Crystal record: Sn3TlN (Pm-3m)

This crystal was derived from Ti3TlN (Pm-3m) by replacing Ti by Sn.

VASP relaxed the cell in PBE, with PBE PAW potentials (N, Sn_d, Tl_d), a 520 eV cutoff, Gaussian smearing of 0.1 eV. A copy was also relaxed with the machine-learned potential PET-OMat-S.

Computing times, on virtual CPUs of a shared server
Method | k-points | One run
PBE (VASP) | 8×8×8 | 92 s on 1 CPU
HSE06 (VASP) | 5×5×5 | 5.4 min on 16 CPUs
PET-OMat-S | n/a | under 1 s on 1 CPU
One run is the wall time to compute the 5-atom cell from scratch, at fixed geometry with those k-points, plus any analysis of its bands, orbitals and charges, which differs between methods.

A machine-learned potential finds that this structure, once disturbed, distorts and gains at least 191 meV per atom. The density of states is a broadened average over interpolated bands, and can be 20% or more from the value at the Fermi level itself. PBE: This metal's shear constants change too much with the k-mesh or smearing to give.

Cubic, Pm-3m (No. 221), with a = 4.907 Å
N 1b (1/2, 1/2, 1/2)
Sn 3c (0, 1/2, 1/2)
Tl 1a (0, 0, 0)

At 0 K, PBE finds it unstable against strain. In PBE it is unstable against its elements.

Property | Method and value
Formation energy (eV/atom) | PBE gives 0.461, PET-OMat-S gives 0.421
Volume per atom (Å³) | PBE gives 23.63, PET-OMat-S gives 23.48
Density of states at E_F (states/eV per atom) | PBE gives 0.59
Highest phonon at Γ (cm⁻¹) | PET-OMat-S gives 64

It has no band gap in PBE, and the states at the Fermi level are mainly Sn p and N p.